Relaxed structures: RbReO4

In RbReO4, one Re atom in 4 was replaced by Mo, Tc or W. All runs used one cell of 24 atoms, in which the atoms and the lattice relaxed.

RbReO4 (C2/c), relaxed in PBEsol (VASP) (doubtful: the pseudopotential, basis or grid may have caused an error):
{"group": "C2/c", "cell": {"a": 8.325, "b": 12.98, "c": 5.887, "beta": 135.0}, "sites": [["O", "8f", 0.12, 0.2019, 0.5823], ["O", "8f", 0.2123, 0.048, 0.3422], ["Rb", "4e", 0, 0.375, 0.75], ["Re", "4e", 0, 0.1249, 0.25]]}

Tc substituting for Re in RbReO4 (C2/c), 1 in 4, relaxed in PBEsol (VASP):
24
Lattice="-2.9338 -2.9341 -6.5057 2.9338 2.9341 -6.5057 5.8677 -5.8683 0" pbc="T T T"
O 4.188 -5.17 -10.759
O 1.71 -0.691 -10.737
Rb 0 -2.934 -9.755
O 3.632 -7.122 -8.761
O 2.235 -4.614 -8.761
O 3.625 -1.224 -8.778
O 2.243 1.224 -8.778
O 5.171 -4.615 -7.511
O 0.693 -1.261 -7.496
Re 0.007 -5.868 -6.506
Re 5.861 -5.869 -6.506
Rb 2.929 -2.926 -6.506
Rb 2.938 2.925 -6.506
O 4.599 -6.561 -5.513
O 1.269 -5.176 -5.513
O 4.622 -0.696 -5.502
O 1.245 0.696 -5.502
O 4.613 -3.632 -4.254
O 1.223 -2.243 -4.232
Rb 2.934 -5.868 -3.255
Tc 0 -2.934 -3.252
Re 5.868 -2.934 -3.254
O 3.631 -4.188 -1.006
O 2.241 -1.674 -0.99

Tc substituting for Re in RbReO4 (C2/c), 1 in 4, relaxed in rev-vdW-DF2 (CP2K):
24
Lattice="-2.9273 -2.933 -6.5594 2.9273 2.933 -6.5594 5.8671 -5.8786 0" pbc="T T T"
O 4.193 -5.2 -10.839
O 1.677 -0.682 -10.836
Rb 0.003 -2.936 -9.832
O 3.612 -7.132 -8.849
O 2.262 -4.619 -8.849
O 3.608 -1.255 -8.845
O 2.253 1.248 -8.845
O 5.202 -4.639 -7.564
O 0.678 -1.279 -7.533
Re 0.004 -5.862 -6.556
Rb 2.94 -2.946 -6.562
Re 0.002 -0.01 -6.556
O 4.604 -6.553 -5.566
O 1.269 -5.198 -5.566
O 4.605 -0.679 -5.562
O 1.256 0.672 -5.562
O 4.608 -3.618 -4.279
O 1.256 -2.257 -4.276
Rb 2.937 -5.875 -3.281
Tc 0.003 -2.936 -3.282
Re 5.864 -2.942 -3.285
O 3.599 -4.179 -1.004
O 2.255 -1.66 -0.973
Rb 5.86 -5.871 -0.003
